Relaxed structures: SrMgS2O8

In SrMgS2O8, one O atom in 24 (3-fold site) was replaced by N, F or As. All runs used one cell of 36 atoms, in which the atoms and the lattice relaxed.

SrMgS2O8 (R-3), relaxed in HSE06:
{"group": "R-3", "cell": {"a": 4.809, "c": 21.57}, "sites": [["Mg", "3b", 0, 0, 0.5], ["O", "6c", 0, 0, 0.3144], ["O", "18f", 0.0149, 0.7166, 0.2251], ["S", "6c", 0, 0, 0.2458], ["Sr", "3a", 0, 0, 0]]}

N substituting for O (3-fold site) in SrMgS2O8 (R-3), 1 in 24, spin-polarized, relaxed in HSE06:
36
Lattice="-2.4442 -1.3766 -7.2127 -0.0133 8.3335 -0.01 7.2501 4.1552 0.023" pbc="T T T"
Sr 4.802 11.102 -7.12
O 2.3 4.224 -6.814
O -0.031 8.343 -6.8
O 4.772 8.304 -6.769
S 2.359 4.182 -5.336
S 4.803 8.311 -5.289
S -0.008 8.352 -5.319
N 3.879 4.186 -4.951
O -0.73 1.206 -4.856
O -1.041 4.237 -4.889
O 1.609 5.351 -4.85
O -0.646 7.112 -4.856
O 1.4 8.408 -4.894
O 1.776 2.929 -4.846
O 4.175 7.07 -4.82
O 4.054 9.492 -4.835
Mg 4.838 5.542 -3.575
Mg -0.031 5.561 -3.607
Mg 2.399 9.705 -3.598
O 0.755 1.607 -2.355
O 3.441 2.728 -2.354
O 1.002 6.879 -2.376
O 0.626 4.027 -2.326
O 5.489 4.02 -2.315
O 3.158 5.764 -2.31
O 5.843 6.87 -2.321
O 3.042 8.186 -2.323
O 5.571 9.929 -2.32
S -0.01 2.771 -1.893
S 4.833 2.784 -1.875
S 2.384 6.942 -1.889
O -0.01 2.756 -0.413
O 4.806 2.78 -0.397
O 2.344 6.947 -0.41
Sr 2.357 4.158 -0.054
Sr 4.79 8.355 -0.031

N substituting for O (3-fold site) in SrMgS2O8 (R-3), 1 in 24, spin-polarized, relaxed in PBEsol:
36
Lattice="-2.4243 -1.3757 -7.0864 -0.0139 8.2979 -0.0038 7.2154 4.137 0.0173" pbc="T T T"
Sr 4.78 11.05 -7.017
O 2.335 4.202 -6.76
O -0.035 8.297 -6.744
O 4.757 8.278 -6.724
S 2.368 4.162 -5.263
S -0.011 8.309 -5.251
S 4.781 8.274 -5.231
N 3.877 4.133 -4.857
O -0.718 1.227 -4.793
O 1.727 2.909 -4.786
O -1.014 4.186 -4.814
O 1.607 5.356 -4.798
O 4.118 7.03 -4.768
O -0.677 7.07 -4.778
O 1.412 8.345 -4.821
O 4.046 9.479 -4.767
Mg -0.027 5.533 -3.541
Mg 4.815 5.512 -3.516
Mg 2.388 9.662 -3.532
O 0.744 1.567 -2.289
O 3.41 2.748 -2.317
O 0.662 4.013 -2.278
O 3.137 5.706 -2.259
O 0.98 6.873 -2.307
O 5.797 6.863 -2.27
O 3.065 8.155 -2.264
O 5.538 9.855 -2.259
O 5.507 4.008 -2.248
S -0.007 2.762 -1.831
S 4.813 2.77 -1.818
S 2.381 6.909 -1.823
O -0.005 2.759 -0.339
O 4.77 2.762 -0.327
O 2.352 6.91 -0.331
Sr 2.349 4.138 -0.039
Sr 4.774 8.308 -0.004

N substituting for O (3-fold site) in SrMgS2O8 (R-3), 1 in 24, spin-polarized, relaxed in r2SCAN:
36
Lattice="-2.4299 -1.3786 -7.0864 -0.0125 8.3135 -0.0039 7.2286 4.146 0.0184" pbc="T T T"
Sr 4.791 11.067 -7.038
O -0.024 0.002 -6.721
O 2.334 4.202 -6.745
O 4.77 8.299 -6.707
S 2.364 4.164 -5.259
S -0.011 8.324 -5.239
S 4.791 8.293 -5.222
O -0.722 1.214 -4.779
O 1.74 2.916 -4.778
O -1.026 4.205 -4.805
N 3.875 4.152 -4.85
O 1.606 5.35 -4.794
O 4.143 7.048 -4.765
O -0.662 7.086 -4.77
O 1.405 8.369 -4.812
O 4.049 9.483 -4.758
Mg -0.026 5.544 -3.54
Mg 4.827 5.531 -3.513
Mg 2.391 9.682 -3.532
O 0.747 1.584 -2.289
O 3.424 2.741 -2.32
O 0.65 4.017 -2.284
O 5.499 4.012 -2.255
O 3.146 5.733 -2.27
O 0.992 6.875 -2.309
O 5.817 6.87 -2.274
O 3.056 8.167 -2.275
O 5.552 9.889 -2.268
S -0.008 2.77 -1.837
S 4.819 2.775 -1.826
S 2.388 6.923 -1.834
O -0.01 2.768 -0.352
O 4.781 2.767 -0.343
O 2.363 6.926 -0.349
Sr 2.362 4.147 -0.027
Sr 4.786 8.325 0

F substituting for O (3-fold site) in SrMgS2O8 (R-3), 1 in 24, spin-polarized, relaxed in HSE06:
36
Lattice="-2.4963 -1.2873 -7.1871 0.0022 8.2511 -0.1042 7.4984 4.1264 -0.056" pbc="T T T"
Sr -0.172 2.763 -7.13
Sr 4.896 2.943 -7.1
O 5.007 8.45 -6.901
O -0.044 8.094 -6.83
O 2.67 4.346 -6.725
S 0.074 8.292 -5.364
S 4.965 8.343 -5.424
S 2.308 4.29 -5.293
O 4.381 7.043 -5.065
F 4.592 4.13 -4.998
O 1.342 5.369 -5.031
O 1.51 8.367 -5.04
O -0.596 1.317 -4.928
O 1.794 2.95 -4.948
O -1.15 4.3 -4.871
O 4.157 9.462 -4.925
O -0.575 7.179 -4.685
Mg 5.125 5.512 -3.762
Mg 2.508 9.643 -3.715
Mg -0.113 5.587 -3.544
O 3.273 5.77 -2.845
O 0.795 1.623 -2.463
O 3.547 2.766 -2.431
O 0.615 4.036 -2.406
O 1.127 6.802 -2.38
O 6.105 6.808 -2.425
O 3.139 8.143 -2.377
O 5.712 9.905 -2.37
O 5.591 4.071 -2.243
S 2.568 6.805 -2.09
S 0.022 2.764 -1.966
S 4.904 2.828 -1.867
O 2.76 6.552 -0.645
O 0.078 2.734 -0.487
O 4.779 2.788 -0.394
Sr 4.884 8.268 -0.207

F substituting for O (3-fold site) in SrMgS2O8 (R-3), 1 in 24, spin-polarized, relaxed in r2SCAN:
36
Lattice="-2.4689 -1.333 -7.0272 0.0213 8.2567 -0.0571 7.4207 4.1466 -0.0339" pbc="T T T"
Sr -0.097 2.745 -7.044
Sr 4.953 2.871 -6.968
O 4.935 8.368 -6.755
O 0.009 8.234 -6.731
O 2.577 4.218 -6.641
S 4.925 8.318 -5.27
S 2.294 4.196 -5.182
S 0.086 8.293 -5.246
F 4.534 4.155 -4.884
O 1.44 5.372 -4.872
O 4.298 7.046 -4.853
O 1.518 8.321 -4.867
O -0.605 1.281 -4.754
O 1.672 2.895 -4.813
O -1.096 4.239 -4.771
O 4.151 9.484 -4.794
O -0.58 7.098 -4.712
Mg 5.053 5.519 -3.61
Mg 2.487 9.644 -3.578
Mg -0.08 5.562 -3.481
O 3.25 5.716 -2.522
O 3.517 2.78 -2.356
O 0.785 1.589 -2.298
O 0.651 4.016 -2.314
O 1.087 6.836 -2.316
O 6.022 6.845 -2.329
O 3.144 8.139 -2.307
O 5.683 9.869 -2.306
O 5.607 4.042 -2.218
S 0.01 2.765 -1.854
S 2.514 6.85 -1.93
S 4.898 2.81 -1.82
O 2.587 6.732 -0.452
O 0.019 2.772 -0.371
O 4.813 2.775 -0.342
Sr 4.931 8.28 -0.095
